Relaxed structures: K2ClI

In K2ClI, every K atom was replaced by Na, Rb, Cs or Tl. Each began in the structure of K2ClI, and the atoms and the lattice relaxed within its symmetry.

K2ClI (R-3m), relaxed in RPBE (GPAW):
{"group": "R-3m", "cell": {"a": 4.927, "c": 24.373}, "sites": [["Cl", "3a", 0, 0, 0], ["I", "3b", 0, 0, 0.5], ["K", "6c", 0, 0, 0.2586]]}

K2ClI (R-3m), relaxed in r2SCAN (VASP):
{"group": "R-3m", "cell": {"a": 4.718, "c": 23.28}, "sites": [["Cl", "3a", 0, 0, 0], ["I", "3b", 0, 0, 0.5], ["K", "6c", 0, 0, 0.2599]]}

K2ClI (R-3m), relaxed in PBEsol (CP2K):
{"group": "R-3m", "cell": {"a": 4.684, "c": 23.117}, "sites": [["Cl", "3a", 0, 0, 0], ["I", "3b", 0, 0, 0.5], ["K", "6c", 0, 0, 0.2595]]}

Na2ClI (R-3m), relaxed in RPBE (GPAW):
{"group": "R-3m", "cell": {"a": 4.437, "c": 21.826}, "sites": [["Cl", "3a", 0, 0, 0], ["I", "3b", 0, 0, 0.5], ["Na", "6c", 0, 0, 0.2592]]}

Na2ClI (R-3m), relaxed in r2SCAN (VASP):
{"group": "R-3m", "cell": {"a": 4.259, "c": 20.945}, "sites": [["Cl", "3a", 0, 0, 0], ["I", "3b", 0, 0, 0.5], ["Na", "6c", 0, 0, 0.2607]]}

Rb2ClI (R-3m), relaxed in LDA (VASP):
{"group": "R-3m", "cell": {"a": 4.741, "c": 23.579}, "sites": [["Cl", "3a", 0, 0, 0], ["I", "3b", 0, 0, 0.5], ["Rb", "6c", 0, 0, 0.2601]]}

Rb2ClI (R-3m), relaxed in RPBE (GPAW):
{"group": "R-3m", "cell": {"a": 5.161, "c": 25.542}, "sites": [["Cl", "3a", 0, 0, 0], ["I", "3b", 0, 0, 0.5], ["Rb", "6c", 0, 0, 0.2583]]}

Rb2ClI (R-3m), relaxed in r2SCAN (VASP):
{"group": "R-3m", "cell": {"a": 4.935, "c": 24.379}, "sites": [["Cl", "3a", 0, 0, 0], ["I", "3b", 0, 0, 0.5], ["Rb", "6c", 0, 0, 0.2597]]}

Rb2ClI (R-3m), relaxed in PBEsol (CP2K):
{"group": "R-3m", "cell": {"a": 4.896, "c": 24.261}, "sites": [["Cl", "3a", 0, 0, 0], ["I", "3b", 0, 0, 0.5], ["Rb", "6c", 0, 0, 0.2593]]}

Cs2ClI (R-3m), relaxed in RPBE (GPAW):
{"group": "R-3m", "cell": {"a": 5.438, "c": 26.913}, "sites": [["Cl", "3a", 0, 0, 0], ["Cs", "6c", 0, 0, 0.258], ["I", "3b", 0, 0, 0.5]]}

Cs2ClI (R-3m), relaxed in r2SCAN (VASP):
{"group": "R-3m", "cell": {"a": 5.207, "c": 25.694}, "sites": [["Cl", "3a", 0, 0, 0], ["Cs", "6c", 0, 0, 0.2598], ["I", "3b", 0, 0, 0.5]]}

Cs2ClI (R-3m), relaxed in PBEsol (CP2K):
{"group": "R-3m", "cell": {"a": 5.155, "c": 25.633}, "sites": [["Cl", "3a", 0, 0, 0], ["Cs", "6c", 0, 0, 0.2594], ["I", "3b", 0, 0, 0.5]]}

Tl2ClI (R-3m), relaxed in LDA (VASP):
{"group": "R-3m", "cell": {"a": 4.619, "c": 21.894}, "sites": [["Cl", "3a", 0, 0, 0], ["I", "3b", 0, 0, 0.5], ["Tl", "6c", 0, 0, 0.2607]]}

Tl2ClI (R-3m), relaxed in RPBE (GPAW):
{"group": "R-3m", "cell": {"a": 4.971, "c": 24.491}, "sites": [["Cl", "3a", 0, 0, 0], ["I", "3b", 0, 0, 0.5], ["Tl", "6c", 0, 0, 0.2579]]}

Tl2ClI (R-3m), relaxed in r2SCAN (VASP):
{"group": "R-3m", "cell": {"a": 4.793, "c": 22.938}, "sites": [["Cl", "3a", 0, 0, 0], ["I", "3b", 0, 0, 0.5], ["Tl", "6c", 0, 0, 0.2604]]}

Tl2ClI (R-3m), relaxed in PBEsol (CP2K):
{"group": "R-3m", "cell": {"a": 4.706, "c": 22.635}, "sites": [["Cl", "3a", 0, 0, 0], ["I", "3b", 0, 0, 0.5], ["Tl", "6c", 0, 0, 0.2599]]}

Tl2ClI (R-3m), held on the lattice of K2ClI, relaxed in LDA (VASP):
{"group": "R-3m", "cell": {"a": 4.543, "c": 22.526}, "sites": [["Cl", "3a", 0, 0, 0], ["I", "3b", 0, 0, 0.5], ["Tl", "6c", 0, 0, 0.26]]}

Tl2ClI (R-3m), held on the lattice of K2ClI, relaxed in RPBE (GPAW):
{"group": "R-3m", "cell": {"a": 4.927, "c": 24.374}, "sites": [["Cl", "3a", 0, 0, 0], ["I", "3b", 0, 0, 0.5], ["Tl", "6c", 0, 0, 0.2581]]}

Tl2ClI (R-3m), held on the lattice of K2ClI, relaxed in r2SCAN (VASP):
{"group": "R-3m", "cell": {"a": 4.718, "c": 23.281}, "sites": [["Cl", "3a", 0, 0, 0], ["I", "3b", 0, 0, 0.5], ["Tl", "6c", 0, 0, 0.2601]]}

Tl2ClI (R-3m), held on the lattice of K2ClI, relaxed in PBEsol (CP2K):
{"group": "R-3m", "cell": {"a": 4.684, "c": 23.117}, "sites": [["Cl", "3a", 0, 0, 0], ["I", "3b", 0, 0, 0.5], ["Tl", "6c", 0, 0, 0.2595]]}
